Orthorhombic Cu6SbAsSe8 from first principles

This crystal was derived from Cu3SbSe4 (I-42m) by replacing 50% of the Sb by As in an ordered pattern.

Structure relaxed by r2SCAN in the program VASP. Relaxed separately: PBEsol (GPAW) and the machine-learned potential MACE-MPA-0.

Computing times, on virtual CPUs of a shared server
Method | k-points | One run
r2SCAN (VASP) | 5×5×4 | not given
r2SCAN (GPAW) | 5×5×4 | 19 min on 8 CPUs
PBEsol (GPAW) | 5×5×4 | 3.5 min on 8 CPUs
MS2 (VASP) | 5×5×4 | not given
MACE-MPA-0 | n/a | under 1 s on 1 CPU
One run is the wall time to compute the 16-atom cell from scratch, at fixed geometry with those k-points, plus any analysis of its bands, orbitals and charges, which differs between methods.

The density of states is a broadened average over interpolated bands, and can be 20% or more from the value at the Fermi level itself. The k-mesh alone can make changes of about 3% in the density of states, so its trend here is hardly resolved.

data_Cu6SbAsSe8
_symmetry_space_group_name_H-M 'Amm2'
_symmetry_Int_Tables_number 38
_cell_length_a 7.931
_cell_length_b 7.943
_cell_length_c 11.195
_cell_angle_alpha 90
_cell_angle_beta 90
_cell_angle_gamma 90
loop_
_atom_site_label
_atom_site_fract_x
_atom_site_fract_y
_atom_site_fract_z
Cu1 0.2455 0.2526 0.2501
Cu2 0 0 0.502
Cu3 0.5 0 0.998
Se1 0.2542 0 0.8709
Se2 0.2341 0 0.3663
Se3 0 0.2558 0.1273
Se4 0.5 0.235 0.1353
As1 0 0 0.9997
Sb1 0.5 0 0.5006

At 0 K, MACE-MPA-0 finds no imaginary vibration in a supercell of 64 atoms.

Property | r2SCAN | PBEsol | MACE-MPA-0
Formation energy (eV/atom) | −0.218 | −0.141 | −0.169
Volume per atom (Å³) | 22.04 | 21.69 | 22.93
Bulk modulus (GPa) | n/a | n/a | 54
Density of states within 0.4 eV of E_F (states/eV per atom) | 0.34 | 0.39 | n/a

It has no band gap in r2SCAN, and the states at the Fermi level are mainly Se p and Cu d.